Relaxed structures: Cd2HgSe3

Biaxial strain was applied to Cd2HgSe3 in the (001) plane. Positive strain is tensile. Indices refer to the conventional cell of the ordered crystal (Cc). On the cubic axes of the simpler crystal in which Cd and Hg aren't told apart, (001) is of the type {111}. The atoms and the rest of the lattice relaxed, so that the only stress is the imposed one.

Cd2HgSe3 (Cc), relaxed in r2SCAN (our DFT code):
{"group": "Cc", "cell": {"a": 7.531, "b": 13.043, "c": 7.537, "beta": 109.51}, "sites": [["Cd", "4a", 0.0005, 0.2501, 0.5001], ["Cd", "4a", 0.499, 0.083, 0.4999], ["Hg", "4a", 0.0001, 0.0839, 0.9999], ["Se", "4a", 0.3734, 0.4158, 0.1231], ["Se", "4a", 0.3744, 0.2485, 0.6263], ["Se", "4a", 0.3774, 0.0836, 0.1262]]}

Cd2HgSe3 (Cc), relaxed in optPBE-vdW (VASP):
{"group": "Cc", "cell": {"a": 7.655, "b": 13.261, "c": 7.66, "beta": 109.5}, "sites": [["Cd", "4a", 0.001, 0.4169, 0], ["Cd", "4a", 0.4996, 0.2496, 0.9999], ["Hg", "4a", 0.4998, 0.4158, 0.5003], ["Se", "4a", 0.1217, 0.4166, 0.3733], ["Se", "4a", 0.126, 0.252, 0.8733], ["Se", "4a", 0.1271, 0.0846, 0.3779]]}

Cd2HgSe3 (Cc), relaxed in HSEsol (our DFT code):
{"group": "Cc", "cell": {"a": 7.443, "b": 12.892, "c": 7.447, "beta": 109.49}, "sites": [["Cd", "4a", 0.0008, 0.4169, 0.0001], ["Cd", "4a", 0.4997, 0.25, 0], ["Hg", "4a", 0.4998, 0.4163, 0.4999], ["Se", "4a", 0.1234, 0.4165, 0.3743], ["Se", "4a", 0.1254, 0.2509, 0.8742], ["Se", "4a", 0.126, 0.0838, 0.3762]]}

Cd2HgSe3 (Cc), -1.5% biaxial strain in the (001) plane, relaxed in r2SCAN (our DFT code):
{"group": "Cc", "cell": {"a": 7.418, "b": 12.848, "c": 7.616, "beta": 109.0}, "sites": [["Cd", "4a", 0.4977, 0.083, 0.4974], ["Cd", "4a", 0.4999, 0.2497, 0.9977], ["Hg", "4a", 0.4987, 0.4157, 0.4949], ["Se", "4a", 0.3743, 0.416, 0.1255], ["Se", "4a", 0.3758, 0.2486, 0.63], ["Se", "4a", 0.3784, 0.0836, 0.1298]]}

Cd2HgSe3 (Cc), -1.5% biaxial strain in the (001) plane, relaxed in PBEsol (our DFT code):
{"group": "Cc", "cell": {"a": 7.357, "b": 12.744, "c": 7.555, "beta": 108.99}, "sites": [["Cd", "4a", 0.0004, 0.2504, 0.5026], ["Cd", "4a", 0.0019, 0.417, 0.0028], ["Hg", "4a", 0.0014, 0.0842, 0.0046], ["Se", "4a", 0.1218, 0.4166, 0.3703], ["Se", "4a", 0.1243, 0.2514, 0.8702], ["Se", "4a", 0.1253, 0.084, 0.3741]]}

Cd2HgSe3 (Cc), -1.5% biaxial strain in the (001) plane, relaxed in HSEsol (our DFT code):
{"group": "Cc", "cell": {"a": 7.332, "b": 12.699, "c": 7.523, "beta": 108.99}, "sites": [["Cd", "4a", 0.0005, 0.2502, 0.5027], ["Cd", "4a", 0.0019, 0.4169, 0.0027], ["Hg", "4a", 0.001, 0.0839, 0.0042], ["Se", "4a", 0.1223, 0.4165, 0.3708], ["Se", "4a", 0.1243, 0.2509, 0.8708], ["Se", "4a", 0.1251, 0.0838, 0.3735]]}

Cd2HgSe3 (Cc), -1.5% biaxial strain in the (001) plane, relaxed in HSE06 (VASP):
{"group": "Cc", "cell": {"a": 7.428, "b": 12.87, "c": 7.621, "beta": 109.03}, "sites": [["Cd", "4a", 0.0007, 0.2501, 0.5028], ["Cd", "4a", 0.0017, 0.4169, 0.0026], ["Hg", "4a", 0.0009, 0.0838, 0.0036], ["Se", "4a", 0.1223, 0.4165, 0.371], ["Se", "4a", 0.1245, 0.2509, 0.8712], ["Se", "4a", 0.125, 0.0838, 0.3734]]}

Cd2HgSe3 (Cc), -0.75% biaxial strain in the (001) plane, relaxed in r2SCAN (our DFT code):
{"group": "Cc", "cell": {"a": 7.475, "b": 12.946, "c": 7.576, "beta": 109.26}, "sites": [["Cd", "4a", 0.0001, 0.2502, 0.4988], ["Cd", "4a", 0.4984, 0.083, 0.4986], ["Hg", "4a", 0.4994, 0.4159, 0.4976], ["Se", "4a", 0.3739, 0.4159, 0.1244], ["Se", "4a", 0.375, 0.2485, 0.6281], ["Se", "4a", 0.3779, 0.0835, 0.1279]]}

Cd2HgSe3 (Cc), -0.75% biaxial strain in the (001) plane, relaxed in PBEsol (our DFT code):
{"group": "Cc", "cell": {"a": 7.413, "b": 12.841, "c": 7.515, "beta": 109.24}, "sites": [["Cd", "4a", 0, 0.2503, 0.5013], ["Cd", "4a", 0.0013, 0.417, 0.0015], ["Hg", "4a", 0.0007, 0.0841, 0.0023], ["Se", "4a", 0.1223, 0.4166, 0.3721], ["Se", "4a", 0.125, 0.2514, 0.872], ["Se", "4a", 0.1258, 0.0841, 0.3754]]}

Cd2HgSe3 (Cc), -0.75% biaxial strain in the (001) plane, relaxed in HSEsol (our DFT code):
{"group": "Cc", "cell": {"a": 7.388, "b": 12.796, "c": 7.484, "beta": 109.24}, "sites": [["Cd", "4a", 0.0001, 0.2501, 0.5014], ["Cd", "4a", 0.0013, 0.4169, 0.0014], ["Hg", "4a", 0.0004, 0.0838, 0.002], ["Se", "4a", 0.1229, 0.4165, 0.3726], ["Se", "4a", 0.1249, 0.2509, 0.8725], ["Se", "4a", 0.1255, 0.0838, 0.3748]]}

Cd2HgSe3 (Cc), -0.75% biaxial strain in the (001) plane, relaxed in HSE06 (VASP):
{"group": "Cc", "cell": {"a": 7.485, "b": 12.968, "c": 7.584, "beta": 109.27}, "sites": [["Cd", "4a", 0.0003, 0.2501, 0.5015], ["Cd", "4a", 0.0012, 0.4169, 0.0013], ["Hg", "4a", 0.0004, 0.0837, 0.0016], ["Se", "4a", 0.1228, 0.4165, 0.3727], ["Se", "4a", 0.125, 0.2509, 0.8728], ["Se", "4a", 0.1255, 0.0839, 0.3748]]}

Cd2HgSe3 (Cc), +0.75% biaxial strain in the (001) plane, relaxed in r2SCAN (our DFT code):
{"group": "Cc", "cell": {"a": 7.588, "b": 13.141, "c": 7.497, "beta": 109.77}, "sites": [["Cd", "4a", 0.0009, 0.2501, 0.5015], ["Cd", "4a", 0.4996, 0.083, 0.5013], ["Hg", "4a", 0.0007, 0.0838, 0.0017], ["Se", "4a", 0.373, 0.4158, 0.1216], ["Se", "4a", 0.3739, 0.2485, 0.6247], ["Se", "4a", 0.3769, 0.0835, 0.1246]]}

Cd2HgSe3 (Cc), +0.75% biaxial strain in the (001) plane, relaxed in PBEsol (our DFT code):
{"group": "Cc", "cell": {"a": 7.525, "b": 13.035, "c": 7.432, "beta": 109.78}, "sites": [["Cd", "4a", 0.0003, 0.417, 0.9983], ["Cd", "4a", 0.499, 0.2498, 0.9982], ["Hg", "4a", 0.4995, 0.416, 0.4989], ["Se", "4a", 0.1234, 0.4165, 0.3753], ["Se", "4a", 0.126, 0.2513, 0.8752], ["Se", "4a", 0.1269, 0.084, 0.3787]]}

Cd2HgSe3 (Cc), +0.75% biaxial strain in the (001) plane, relaxed in HSEsol (our DFT code):
{"group": "Cc", "cell": {"a": 7.499, "b": 12.989, "c": 7.409, "beta": 109.75}, "sites": [["Cd", "4a", 0.0003, 0.4169, 0.9987], ["Cd", "4a", 0.4992, 0.2501, 0.9986], ["Hg", "4a", 0.4992, 0.4164, 0.4981], ["Se", "4a", 0.124, 0.4165, 0.3758], ["Se", "4a", 0.1259, 0.2509, 0.8758], ["Se", "4a", 0.1265, 0.0838, 0.3777]]}

Cd2HgSe3 (Cc), +0.75% biaxial strain in the (001) plane, relaxed in HSE06 (VASP):
{"group": "Cc", "cell": {"a": 7.598, "b": 13.164, "c": 7.513, "beta": 109.76}, "sites": [["Cd", "4a", 0.0004, 0.4169, 0.9988], ["Cd", "4a", 0.4993, 0.2501, 0.9987], ["Hg", "4a", 0.4992, 0.4164, 0.4982], ["Se", "4a", 0.1239, 0.4165, 0.3757], ["Se", "4a", 0.1258, 0.2509, 0.8756], ["Se", "4a", 0.1265, 0.0838, 0.3775]]}

Cd2HgSe3 (Cc), +1.5% biaxial strain in the (001) plane, relaxed in r2SCAN (our DFT code):
{"group": "Cc", "cell": {"a": 7.644, "b": 13.239, "c": 7.459, "beta": 110.03}, "sites": [["Cd", "4a", 0, 0.417, 0.0028], ["Cd", "4a", 0.0014, 0.25, 0.5029], ["Hg", "4a", 0.0013, 0.0838, 0.0033], ["Se", "4a", 0.3724, 0.4158, 0.1201], ["Se", "4a", 0.3734, 0.2486, 0.6232], ["Se", "4a", 0.3764, 0.0835, 0.1231]]}

Cd2HgSe3 (Cc), +1.5% biaxial strain in the (001) plane, relaxed in PBEsol (our DFT code):
{"group": "Cc", "cell": {"a": 7.581, "b": 13.132, "c": 7.394, "beta": 110.03}, "sites": [["Cd", "4a", 0.4985, 0.2499, 0.9967], ["Cd", "4a", 0.4998, 0.083, 0.4969], ["Hg", "4a", 0.4989, 0.416, 0.4974], ["Se", "4a", 0.124, 0.4165, 0.3768], ["Se", "4a", 0.1264, 0.2513, 0.8767], ["Se", "4a", 0.1274, 0.0839, 0.3802]]}

Cd2HgSe3 (Cc), +1.5% biaxial strain in the (001) plane, relaxed in optPBE-vdW (VASP):
{"group": "Cc", "cell": {"a": 7.771, "b": 13.46, "c": 7.579, "beta": 110.03}, "sites": [["Cd", "4a", 0.4988, 0.2496, 0.9971], ["Cd", "4a", 0.5, 0.0833, 0.4969], ["Hg", "4a", 0.4985, 0.416, 0.4971], ["Se", "4a", 0.1226, 0.4167, 0.3762], ["Se", "4a", 0.1271, 0.2518, 0.8764], ["Se", "4a", 0.1281, 0.0847, 0.3809]]}

Cd2HgSe3 (Cc), +1.5% biaxial strain in the (001) plane, relaxed in HSEsol (our DFT code):
{"group": "Cc", "cell": {"a": 7.555, "b": 13.086, "c": 7.373, "beta": 110.0}, "sites": [["Cd", "4a", 0.4987, 0.2501, 0.9972], ["Cd", "4a", 0.4998, 0.0831, 0.4973], ["Hg", "4a", 0.4986, 0.4164, 0.4964], ["Se", "4a", 0.1246, 0.4165, 0.3774], ["Se", "4a", 0.1264, 0.2508, 0.8773], ["Se", "4a", 0.127, 0.0838, 0.3791]]}

Cd2HgSe3 (Cc), +1.5% biaxial strain in the (001) plane, relaxed in HSE06 (VASP):
{"group": "Cc", "cell": {"a": 7.655, "b": 13.262, "c": 7.482, "beta": 109.99}, "sites": [["Cd", "4a", 0, 0.4168, 0.9977], ["Cd", "4a", 0.4988, 0.2501, 0.9975], ["Hg", "4a", 0.4987, 0.4165, 0.4966], ["Se", "4a", 0.1244, 0.4165, 0.3771], ["Se", "4a", 0.1262, 0.2508, 0.877], ["Se", "4a", 0.1269, 0.0838, 0.3787]]}

Cd2HgSe3 (Cc), +1.5% biaxial strain in the (001) plane, other dimensions held, relaxed in r2SCAN (our DFT code):
{"group": "Cc", "cell": {"a": 7.644, "b": 13.239, "c": 7.55, "beta": 109.78}, "sites": [["Cd", "4a", 0.0009, 0.2501, 0.5015], ["Cd", "4a", 0.4995, 0.0831, 0.5014], ["Hg", "4a", 0.0007, 0.0838, 0.0015], ["Se", "4a", 0.373, 0.4158, 0.1216], ["Se", "4a", 0.3739, 0.2486, 0.6248], ["Se", "4a", 0.3769, 0.0835, 0.1247]]}

Cd2HgSe3 (Cc), +1.5% biaxial strain in the (001) plane, other dimensions held, relaxed in PBEsol (our DFT code):
{"group": "Cc", "cell": {"a": 7.581, "b": 13.132, "c": 7.486, "beta": 109.78}, "sites": [["Cd", "4a", 0.0003, 0.4169, 0.9984], ["Cd", "4a", 0.4991, 0.2498, 0.9983], ["Hg", "4a", 0.4995, 0.4161, 0.4989], ["Se", "4a", 0.1235, 0.4166, 0.3753], ["Se", "4a", 0.126, 0.2513, 0.8752], ["Se", "4a", 0.1268, 0.084, 0.3784]]}

Cd2HgSe3 (Cc), +1.5% biaxial strain in the (001) plane, other dimensions held, relaxed in HSEsol (our DFT code):
{"group": "Cc", "cell": {"a": 7.555, "b": 13.086, "c": 7.46, "beta": 109.76}, "sites": [["Cd", "4a", 0.0003, 0.4168, 0.9986], ["Cd", "4a", 0.4992, 0.25, 0.9986], ["Hg", "4a", 0.4992, 0.4164, 0.4982], ["Se", "4a", 0.1241, 0.4165, 0.3758], ["Se", "4a", 0.1258, 0.2508, 0.8758], ["Se", "4a", 0.1265, 0.0838, 0.3776]]}

Cd2HgSe3 (Cc), +1.5% biaxial strain in the (001) plane, other dimensions held, relaxed in HSE06 (VASP):
{"group": "Cc", "cell": {"a": 7.655, "b": 13.262, "c": 7.56, "beta": 109.78}, "sites": [["Cd", "4a", 0.0004, 0.4168, 0.9987], ["Cd", "4a", 0.4992, 0.25, 0.9986], ["Hg", "4a", 0.4992, 0.4165, 0.4982], ["Se", "4a", 0.124, 0.4165, 0.3758], ["Se", "4a", 0.1258, 0.2508, 0.8757], ["Se", "4a", 0.1265, 0.0838, 0.3776]]}
